In2Ga2SSe3 (Pm)

The starting structure is that of InSe (R3m), with 1/2 of the In replaced by Ga and 1/4 of the Se replaced by S in one ordered arrangement.

HSE06+D3: hybrid DFT (VASP), gave the structure
r2SCAN+D3(BJ): meta-GGA DFT (VASP), relaxed for itself
PET-OMat-S+D3(BJ): machine-learned potential, relaxed for itself

Computing times, on virtual CPUs of a shared Intel Xeon server
Method | k-points | One run
HSE06+D3 (VASP) | 3×4×2 | not given
r2SCAN+D3(BJ) (VASP) | 4×6×3 | not given
r2SCAN (GPAW) | 4×6×3 | 5.9 min on 8 CPUs
mTASK (VASP) | 4×6×3 | not given
HSEsol (VASP) | 3×4×2 | not given
PET-OMat-S+D3(BJ) | n/a | under 1 s on 1 CPU
One run is the wall time to compute the 8-atom cell from scratch, at fixed geometry with those k-points, plus any analysis of its bands, orbitals and charges, which differs between methods. Semilocal runs correct the energies, forces and stresses of HSE06+D3 (VASP) and HSEsol (VASP) for a coarse k-mesh, and a single run's time leaves them out.

The formation energy's elemental references include the S8 molecule. HSE06+D3 (VASP): In tests on layered crystals, this functional mostly had a layer's own lattice within 1%, but put the layers 2 to 3% too far apart. The HSE06+D3 k-mesh is coarse, which can put its gap about 0.05 eV off.

The crystal is monoclinic (Pm). Its primitive cell in extended XYZ format, in Å:
8
Lattice="6.674 0 0.0143 0 3.8244 0 -2.2078 0 8.3626" pbc="T T T"
S -1.146 1.912 7.38
Ga -2.189 0 8.323
Ga 3.309 1.912 2.823
Se 2.313 0 7.21
Se 4.405 0 3.915
Se 1.158 1.912 3.96
In 0.02 0 2.584
In 3.326 1.912 0.195

Property | HSE06+D3 | r2SCAN+D3(BJ) | PET-OMat-S+D3(BJ)
Band gap (eV) | 1.59 | 1.10 | n/a
Formation energy (eV/atom) | n/a | −0.677 | −0.540
Volume per atom (Å³) | 26.70 | 26.16 | 26.03
Bulk modulus (GPa) | n/a | n/a | 30
Harmonic-mean electron mass (m_e) | n/a | 0.172 | n/a

In HSE06+D3 the gap is direct. Rev-vdW-DF2 in the program VASP disagrees on the band gap, giving 0.46 eV. LDA in the program GPAW disagrees on the band gap, giving 0.58 eV.

At 0 K, rev-vdW-DF2 in the program VASP finds no imaginary vibration at the zone centre.